Crystal record: BaSrHgSb2 (P3m1)

This crystal was built from BaSrZnAs2 (P3m1; itself made from Sr2ZnP2 by substitution) by replacing Zn by Hg, then replacing As by Sb.

We optimised the atoms and lattice with plane-wave PBEsol in VASP, keeping the symmetry. For comparison we relaxed it with the machine-learned potential PET-OMAD-S.

Computing times, on virtual CPUs of a shared server
Method | k-points | One run
PBEsol (VASP) | 9×9×5 | 2.3 min on 1 CPU
PET-OMAD-S | n/a | under 1 s on 1 CPU
One run is the wall time to compute the 5-atom cell from scratch, at fixed geometry with those k-points, plus any analysis of its bands, orbitals and charges, which differs between methods.

The density of states is a broadened average over interpolated bands, and can be 20% or more from the value at the Fermi level itself. The orbitals' densities at the program's own Fermi level add up to more than the PBEsol density of states. Two such values in three are over 10% too low, and some by half.

data_BaSrHgSb2
_symmetry_space_group_name_H-M 'P3m1'
_symmetry_Int_Tables_number 156
_cell_length_a 4.882
_cell_length_b 4.882
_cell_length_c 8.365
_cell_angle_alpha 90
_cell_angle_beta 90
_cell_angle_gamma 120
loop_
_atom_site_label
_atom_site_fract_x
_atom_site_fract_y
_atom_site_fract_z
Hg1 0 0 0.9198
Sb1 0 0 0.5395
Sb2 0.6667 0.3333 0.0226
Sr1 0.3333 0.6667 0.7323
Ba1 0.3333 0.6667 0.2858

Method | Formation energy (eV/atom) | Volume per atom (Å³) | Bulk modulus (GPa) | Density of states at E_F (states/eV per atom)
PBEsol | −0.773 | 34.53 | n/a | 0.10
PET-OMAD-S | −0.785 | 34.31 | 34 | n/a

It has no band gap in PBEsol.

At 0 K, PET-OMAD-S finds no imaginary vibration in a supercell of 40 atoms.